Relaxed structures: BaPdZn2

Films of BaPdZn2 with (001) faces were cut to different thicknesses. Each has the bulk's composition, and bare surfaces. Indices refer to the conventional cell of the ordered crystal (Cmcm). The in-plane lattice was held at the bulk's, and all atoms relaxed.

The (001) surface of BaPdZn2 (Cmcm), 3.8 Å film, relaxed in r2SCAN:
4
Lattice="6.1622 0.04 0 -1.4647 3.9485 0 0 0 15.8712" pbc="T T F"
Zn 3.535 1.311 6.634
Ba 0.494 0.183 7.936
Pd 2.247 3.079 7.936
Zn 3.535 1.311 9.237

The (001) surface of BaPdZn2 (Cmcm), 3.8 Å film, relaxed in PBEsol:
4
Lattice="6.0321 -0.0023 0 -1.4608 3.938 0 0 0 15.8712" pbc="T T F"
Zn 3.452 1.28 6.635
Ba 0.492 0.183 7.936
Pd 2.169 3.045 7.936
Zn 3.452 1.28 9.236

The (001) surface of BaPdZn2 (Cmcm), 7.6 Å film, relaxed in r2SCAN:
8
Lattice="6.1622 0.04 0 -1.4647 3.9485 0 0 0 19.6498" pbc="T T F"
Zn 3.628 1.346 6.709
Ba 0.638 0.237 7.778
Pd 2.384 3.13 7.941
Zn 3.499 1.298 9.454
Zn 1.199 2.691 10.196
Pd 2.313 0.858 11.709
Ba 4.06 3.752 11.871
Zn 1.069 2.643 12.941

The (001) surface of BaPdZn2 (Cmcm), 7.6 Å film, relaxed in PBEsol:
8
Lattice="6.0321 -0.0023 0 -1.4608 3.938 0 0 0 19.6498" pbc="T T F"
Zn 3.58 1.328 6.718
Ba 0.655 0.243 7.831
Pd 2.331 3.105 7.953
Zn 3.451 1.28 9.456
Zn 1.12 2.656 10.193
Pd 2.24 0.831 11.697
Ba 3.916 3.693 11.819
Zn 0.991 2.608 12.932

The (001) surface of BaPdZn2 (Cmcm), 15.1 Å film, relaxed in r2SCAN:
16
Lattice="6.1622 0.04 0 -1.4647 3.9485 0 0 0 27.207" pbc="T T F"
Zn 3.631 1.347 6.651
Ba 0.662 0.245 7.73
Pd 2.416 3.142 7.898
Zn 3.484 1.292 9.392
Zn 1.273 2.718 10.215
Pd 2.378 0.882 11.697
Ba 4.188 3.799 11.675
Zn 1.262 2.714 13.146
Zn 3.436 1.274 14.061
Ba 0.51 0.189 15.532
Pd 2.32 3.107 15.51
Zn 3.424 1.27 16.992
Zn 1.214 2.696 17.815
Pd 2.282 0.846 19.309
Ba 4.036 3.743 19.477
Zn 1.066 2.642 20.556

The (001) surface of BaPdZn2 (Cmcm), 15.1 Å film, relaxed in PBEsol:
16
Lattice="6.0321 -0.0023 0 -1.4608 3.938 0 0 0 27.207" pbc="T T F"
Zn 3.554 1.319 6.714
Ba 0.653 0.242 7.846
Pd 2.333 3.105 7.96
Zn 3.434 1.274 9.442
Zn 1.186 2.68 10.264
Pd 2.314 0.858 11.727
Ba 4.04 3.739 11.708
Zn 1.17 2.674 13.15
Zn 3.402 1.262 14.057
Ba 0.531 0.197 15.499
Pd 2.258 3.077 15.48
Zn 3.385 1.256 16.943
Zn 1.138 2.662 17.765
Pd 2.239 0.83 19.247
Ba 3.918 3.693 19.361
Zn 1.017 2.617 20.493
